Relaxed structures: Ti2CuAl3

One point defect at a time was put into Ti2CuAl3: Al vacancy (site 2 of 3); Ti vacancy (next to 6 Al and 6 Ti); Al-on-Ti antisite (next to 3 Al, 3 Cu and 6 Ti). The perfect cell has 24 atoms. Its lattice was held, and the atoms relaxed.

A neutral Al vacancy (site 2 of 3) in Ti2CuAl3 (P3m1), 24-atom cell, relaxed in r2SCAN (VASP):
{"group": "P3m1", "cell": {"a": 5.672, "c": 13.282}, "sites": [["Al", "1c", "2/3", "1/3", 0.0805], ["Al", "1c", "2/3", "1/3", 0.7406], ["Al", "3d", 0.1638, 0.3275, 0.0867], ["Al", "3d", 0.1661, 0.3323, 0.739], ["Al", "3d", 0.5004, 0.0008, 0.2511], ["Cu", "1a", 0, 0, 0.5873], ["Cu", "3d", 0.5018, 0.0035, 0.5891], ["Ti", "1a", 0, 0, 0.9152], ["Ti", "1c", "2/3", "1/3", 0.4195], ["Ti", "3d", 0.0073, 0.5037, 0.9122], ["Ti", "3d", 0.1722, 0.3444, 0.423]]}

A neutral Al vacancy (site 2 of 3) in Ti2CuAl3 (P3m1), 24-atom cell, relaxed in PBEsol (VASP):
{"group": "P3m1", "cell": {"a": 5.651, "c": 13.24}, "sites": [["Al", "1c", "2/3", "1/3", 0.0794], ["Al", "1c", "2/3", "1/3", 0.741], ["Al", "3d", 0.1637, 0.3274, 0.0861], ["Al", "3d", 0.1662, 0.3323, 0.7388], ["Al", "3d", 0.5007, 0.0014, 0.2523], ["Cu", "1a", 0, 0, 0.5864], ["Cu", "3d", 0.5021, 0.0042, 0.5887], ["Ti", "1a", 0, 0, 0.9145], ["Ti", "1c", "2/3", "1/3", 0.4206], ["Ti", "3d", 0.0085, 0.5042, 0.9118], ["Ti", "3d", 0.1721, 0.3441, 0.4237]]}

A neutral Ti vacancy (next to 6 Al and 6 Ti) in Ti2CuAl3 (P3m1), 24-atom cell, relaxed in r2SCAN (VASP):
{"group": "P3", "cell": {"a": 5.672, "c": 13.282}, "sites": [["Al", "1a", 0, 0, 0.2478], ["Al", "1c", "2/3", "1/3", 0.0822], ["Al", "1c", "2/3", "1/3", 0.7375], ["Al", "3d", 0.0024, 0.5029, 0.2524], ["Al", "3d", 0.1268, 0.7984, 0.0769], ["Al", "3d", 0.1342, 0.8047, 0.7416], ["Cu", "1a", 0, 0, 0.5897], ["Cu", "3d", 0.0091, 0.4975, 0.5885], ["Ti", "1c", "2/3", "1/3", 0.4284], ["Ti", "3d", 0.1595, 0.3247, 0.4203], ["Ti", "3d", 0.418, 0.0128, 0.912]]}

A neutral Ti vacancy (next to 6 Al and 6 Ti) in Ti2CuAl3 (P3m1), 24-atom cell, relaxed in PBEsol (VASP):
{"group": "P3", "cell": {"a": 5.651, "c": 13.24}, "sites": [["Al", "1a", 0, 0, 0.2489], ["Al", "1c", "2/3", "1/3", 0.0813], ["Al", "1c", "2/3", "1/3", 0.7375], ["Al", "3d", 0.0025, 0.5033, 0.2535], ["Al", "3d", 0.127, 0.7991, 0.0755], ["Al", "3d", 0.135, 0.8056, 0.7416], ["Cu", "1a", 0, 0, 0.5894], ["Cu", "3d", 0.0084, 0.4971, 0.588], ["Ti", "1c", "2/3", "1/3", 0.4288], ["Ti", "3d", 0.1599, 0.3248, 0.4216], ["Ti", "3d", 0.4214, 0.0133, 0.9114]]}

A neutral Al-on-Ti antisite (next to 3 Al, 3 Cu and 6 Ti) in Ti2CuAl3 (P3m1), 24-atom cell, relaxed in r2SCAN (VASP):
{"group": "P3m1", "cell": {"a": 5.672, "c": 13.282}, "sites": [["Al", "1a", 0, 0, 0.0853], ["Al", "1a", 0, 0, 0.4405], ["Al", "1a", 0, 0, 0.7354], ["Al", "1b", "1/3", "2/3", 0.2514], ["Al", "3d", 0.0013, 0.5007, 0.7391], ["Al", "3d", 0.3308, 0.1654, 0.255], ["Al", "3d", 0.5023, 0.0045, 0.0827], ["Cu", "1b", "1/3", "2/3", 0.5894], ["Cu", "3d", 0.3475, 0.1737, 0.5876], ["Ti", "1b", "1/3", "2/3", 0.911], ["Ti", "3d", 0.3288, 0.1644, 0.9119], ["Ti", "3d", 0.5001, 0.0002, 0.4193]]}

A neutral Al-on-Ti antisite (next to 3 Al, 3 Cu and 6 Ti) in Ti2CuAl3 (P3m1), 24-atom cell, relaxed in PBEsol (VASP):
{"group": "P3m1", "cell": {"a": 5.651, "c": 13.24}, "sites": [["Al", "1a", 0, 0, 0.0842], ["Al", "1a", 0, 0, 0.4426], ["Al", "1a", 0, 0, 0.7349], ["Al", "1b", "1/3", "2/3", 0.2525], ["Al", "3d", 0.0016, 0.5008, 0.7395], ["Al", "3d", 0.331, 0.1655, 0.2559], ["Al", "3d", 0.502, 0.004, 0.0813], ["Cu", "1b", "1/3", "2/3", 0.5887], ["Cu", "3d", 0.351, 0.1755, 0.5876], ["Ti", "1b", "1/3", "2/3", 0.9104], ["Ti", "3d", 0.328, 0.164, 0.9113], ["Ti", "3d", 0.5004, 0.0007, 0.42]]}
